Crystal record: C18H12As4 (P-1)

C18H12As4 was derived from C18H12N4 (P-1) by replacing N by As.

We optimised the atoms and lattice with plane-wave r2SCAN+D3(BJ) in our DFT code, keeping the symmetry. We then ran the hybrid HSE06+D3(BJ) (our DFT code) on the result.

Computing times, on virtual CPUs of a shared AMD EPYC server
Method | k-points | One run
r2SCAN+D3(BJ) (our DFT code) | 3×3×3 | 92 s on 1 CPU
r2SCAN+D3(BJ) (VASP) | 3×3×3 | not given
r2SCAN+D4+SOC (our DFT code) | 3×3×3 | 86 s on 4 CPUs
RS-DDH (VASP) | 2×2×2 | not given
HSE06+D3(BJ) (our DFT code) | 3×3×3 | 62 s on 4 CPUs
One run is the wall time to compute the 34-atom cell from scratch, at fixed geometry with those k-points, plus any analysis of its bands, orbitals and charges, which differs between methods. One run of RS-DDH (VASP) leaves out the run for its permittivity. Semilocal runs correct the energies, forces and stresses of HSE06+D3(BJ) (our DFT code) for a coarse k-mesh, and a single run's time leaves them out.

An atom moved by 1.3 Å as the cell relaxed, so its bonds may not be those that it was built with. The cell's proportions changed by 36% as it relaxed. The formation energy's elemental references include diamond-cubic C. The HSE06+D3(BJ) k-mesh is coarse, which can put its gap about 0.05 eV off.

Triclinic, P-1 (No. 2), with a = 7.439 Å, b = 7.743 Å, c = 8.964 Å, α = 65.6°, β = 78.2°, γ = 72.3°
H 2i (0.034, 0.229, 0.957), 2i (0.164, 0.878, 0.120), 2i (0.441, 0.777, 0.275), 2i (0.817, 0.522, 0.051), 2i (0.456, 0.378, 0.108), 2i (0.325, 0.152, 0.639)
C 2i (0.155, 0.184, 0.026), 2i (0.228, 0.988, 0.117), 2i (0.617, 0.069, 0.795), 2i (0.238, 0.325, 0.022), 2i (0.392, 0.269, 0.110), 2i (0.468, 0.071, 0.205), 2i (0.625, 0.006, 0.301), 2i (0.070, 0.225, 0.455), 2i (0.068, 0.040, 0.516)
As 2i (0.100, 0.463, 0.383), 2i (0.737, 0.159, 0.338)

Property | Method and value
Band gap (eV) | r2SCAN+D3(BJ) gives 1.26, HSE06+D3(BJ) gives 1.77
Formation energy (eV/atom) | r2SCAN+D3(BJ) gives 0.212
Volume per atom (Å³) | r2SCAN+D3(BJ) gives 13.12
Harmonic-mean electron mass (m_e) | r2SCAN+D3(BJ) gives 0.724, HSE06+D3(BJ) gives 0.734

In r2SCAN+D3(BJ) the gap is nearly direct; the valence edge is mainly C p and As p; the conduction edge is mainly C p and As p. The hybrid RS-DDH in the program VASP disagrees on the band gap, giving 2.22 eV. The machine-learned potential PET-OMat-S+D3(BJ) has no result, as it relaxes the crystal to another structure.

In r2SCAN+D3(BJ) it is unstable against its elements.